Relaxed structures: Pt5GaP

In Pt5GaP, one Ga atom in 4 was replaced by Ag, Cd or Pb. All runs used one cell of 28 atoms, in which the atoms and the lattice relaxed.

Pt5GaP (P4/mmm), relaxed in HSE06:
{"group": "P4/mmm", "cell": {"a": 3.904, "c": 6.868}, "sites": [["Ga", "1c", 0.5, 0.5, 0], ["P", "1b", 0, 0, 0.5], ["Pt", "1a", 0, 0, 0], ["Pt", "4i", 0, 0.5, 0.2913]]}

Ag substituting for Ga in Pt5GaP (P4/mmm), 1 in 4, relaxed in r2SCAN:
{"group": "I4/mmm", "cell": {"a": 7.803, "c": 13.967}, "sites": [["Ag", "2b", 0, 0, 0.5], ["Ga", "2a", 0, 0, 0], ["Ga", "4c", 0, 0.5, 0], ["P", "8f", 0.25, 0.25, 0.25], ["Pt", "8h", 0.2423, 0.2423, 0], ["Pt", "16n", 0, 0.2496, 0.1472], ["Pt", "16n", 0, 0.2528, 0.3538]]}

Ag substituting for Ga in Pt5GaP (P4/mmm), 1 in 4, relaxed in PBEsol:
{"group": "I4/mmm", "cell": {"a": 7.774, "c": 13.869}, "sites": [["Ag", "2b", 0, 0, 0.5], ["Ga", "2a", 0, 0, 0], ["Ga", "4c", 0, 0.5, 0], ["P", "8f", 0.25, 0.25, 0.25], ["Pt", "8h", 0.2431, 0.2431, 0], ["Pt", "16n", 0, 0.2497, 0.1471], ["Pt", "16n", 0, 0.2524, 0.3541]]}

Ag substituting for Ga in Pt5GaP (P4/mmm), 1 in 4, relaxed in HSE06:
{"group": "I4/mmm", "cell": {"a": 7.78, "c": 13.942}, "sites": [["Ag", "2b", 0, 0, 0.5], ["Ga", "2a", 0, 0, 0], ["Ga", "4c", 0, 0.5, 0], ["P", "8f", 0.25, 0.25, 0.25], ["Pt", "8h", 0.2424, 0.2424, 0], ["Pt", "16n", 0, 0.2496, 0.1476], ["Pt", "16n", 0, 0.2529, 0.3529]]}

Cd substituting for Ga in Pt5GaP (P4/mmm), 1 in 4, relaxed in r2SCAN:
{"group": "I4/mmm", "cell": {"a": 7.829, "c": 13.91}, "sites": [["Cd", "2b", 0, 0, 0.5], ["Ga", "2a", 0, 0, 0], ["Ga", "4c", 0, 0.5, 0], ["P", "8f", 0.25, 0.25, 0.25], ["Pt", "8h", 0.2421, 0.2421, 0], ["Pt", "16n", 0, 0.2491, 0.1472], ["Pt", "16n", 0, 0.2535, 0.3544]]}

Cd substituting for Ga in Pt5GaP (P4/mmm), 1 in 4, relaxed in PBEsol:
{"group": "I4/mmm", "cell": {"a": 7.798, "c": 13.824}, "sites": [["Cd", "2b", 0, 0, 0.5], ["Ga", "2a", 0, 0, 0], ["Ga", "4c", 0, 0.5, 0], ["P", "8f", 0.25, 0.25, 0.25], ["Pt", "8h", 0.2427, 0.2427, 0], ["Pt", "16n", 0, 0.2491, 0.1471], ["Pt", "16n", 0, 0.2532, 0.3544]]}

Cd substituting for Ga in Pt5GaP (P4/mmm), 1 in 4, relaxed in HSE06:
{"group": "I4/mmm", "cell": {"a": 7.807, "c": 13.883}, "sites": [["Cd", "2b", 0, 0, 0.5], ["Ga", "2a", 0, 0, 0], ["Ga", "4c", 0, 0.5, 0], ["P", "8f", 0.25, 0.25, 0.25], ["Pt", "8h", 0.2423, 0.2423, 0], ["Pt", "16n", 0, 0.2491, 0.1477], ["Pt", "16n", 0, 0.2533, 0.3536]]}

Pb substituting for Ga in Pt5GaP (P4/mmm), 1 in 4, relaxed in r2SCAN:
{"group": "I4/mmm", "cell": {"a": 7.859, "c": 13.969}, "sites": [["Ga", "2a", 0, 0, 0], ["Ga", "4c", 0, 0.5, 0], ["P", "8f", 0.25, 0.25, 0.25], ["Pb", "2b", 0, 0, 0.5], ["Pt", "8h", 0.2381, 0.2381, 0], ["Pt", "16n", 0, 0.2487, 0.1483], ["Pt", "16n", 0, 0.2561, 0.3532]]}

Pb substituting for Ga in Pt5GaP (P4/mmm), 1 in 4, relaxed in PBEsol:
{"group": "I4/mmm", "cell": {"a": 7.829, "c": 13.879}, "sites": [["Ga", "2a", 0, 0, 0], ["Ga", "4c", 0, 0.5, 0], ["P", "8f", 0.25, 0.25, 0.25], ["Pb", "2b", 0, 0, 0.5], ["Pt", "8h", 0.2389, 0.2389, 0], ["Pt", "16n", 0, 0.2487, 0.1481], ["Pt", "16n", 0, 0.2558, 0.3532]]}

Pb substituting for Ga in Pt5GaP (P4/mmm), 1 in 4, relaxed in HSE06:
{"group": "I4/mmm", "cell": {"a": 7.842, "c": 13.903}, "sites": [["Ga", "2b", 0, 0, 0.5], ["Ga", "4c", 0, 0.5, 0], ["P", "8f", 0.25, 0.25, 0.25], ["Pb", "2a", 0, 0, 0], ["Pt", "8h", 0.2398, 0.2398, 0.5], ["Pt", "16n", 0, 0.2489, 0.3519], ["Pt", "16n", 0, 0.2553, 0.1474]]}
